Relaxed structures: LiGaS2

A uniaxial stress strained LiGaS2 along [100]. Positive strain is tensile. The atoms and the rest of the lattice relaxed, so that the only stress is the imposed one.

LiGaS2 (P21), +1.2% uniaxial strain along [100], relaxed in PBEsol (GPAW):
{"group": "P2_1", "cell": {"a": 6.62, "b": 6.181, "c": 7.973, "beta": 90.13}, "sites": [["Ga", "2a", 0.1752, 0.8906, 0.5021], ["Ga", "2a", 0.3289, 0.3796, 0.2513], ["Li", "2a", 0.1532, 0.882, 0.9988], ["Li", "2a", 0.3378, 0.3848, 0.7669], ["S", "2a", 0.1631, 0.5077, 0.4989], ["S", "2a", 0.1877, 0.5008, 0.019], ["S", "2a", 0.3158, 0.0064, 0.2605], ["S", "2a", 0.3378, 0.9933, 0.7389]]}

LiGaS2 (P21), +2.4% uniaxial strain along [100], relaxed in PBEsol (GPAW):
{"group": "P2_1", "cell": {"a": 6.698, "b": 6.171, "c": 7.927, "beta": 90.21}, "sites": [["Ga", "2a", 0.1757, 0.8908, 0.5028], ["Ga", "2a", 0.3282, 0.3797, 0.2515], ["Li", "2a", 0.1525, 0.8824, 0.9982], ["Li", "2a", 0.3392, 0.3857, 0.7664], ["S", "2a", 0.1599, 0.5074, 0.4991], ["S", "2a", 0.186, 0.5001, 0.0184], ["S", "2a", 0.3166, 0.0058, 0.2604], ["S", "2a", 0.3413, 0.9931, 0.7394]]}

LiGaS2 (P21), +3.6% uniaxial strain along [100], relaxed in PBEsol (GPAW):
{"group": "P2_1", "cell": {"a": 6.777, "b": 6.159, "c": 7.883, "beta": 90.31}, "sites": [["Ga", "2a", 0.1761, 0.891, 0.5036], ["Ga", "2a", 0.3274, 0.38, 0.2516], ["Li", "2a", 0.1518, 0.883, 0.9978], ["Li", "2a", 0.3408, 0.3866, 0.7658], ["S", "2a", 0.1568, 0.5072, 0.4992], ["S", "2a", 0.1844, 0.4992, 0.0175], ["S", "2a", 0.3173, 0.0053, 0.2604], ["S", "2a", 0.3448, 0.9928, 0.7399]]}

LiGaS2 (P21), +3.6% uniaxial strain along [100], other dimensions held, relaxed in PBEsol (GPAW):
{"group": "P2_1", "cell": {"a": 6.777, "b": 6.192, "c": 8.02, "beta": 90.06}, "sites": [["Ga", "2a", 0.1762, 0.8918, 0.5033], ["Ga", "2a", 0.3276, 0.3803, 0.2529], ["Li", "2a", 0.1515, 0.8823, 0.9984], ["Li", "2a", 0.3405, 0.3865, 0.7668], ["S", "2a", 0.1573, 0.5086, 0.4975], ["S", "2a", 0.1881, 0.4979, 0.0205], ["S", "2a", 0.3148, 0.0066, 0.2621], ["S", "2a", 0.3432, 0.9911, 0.7372]]}
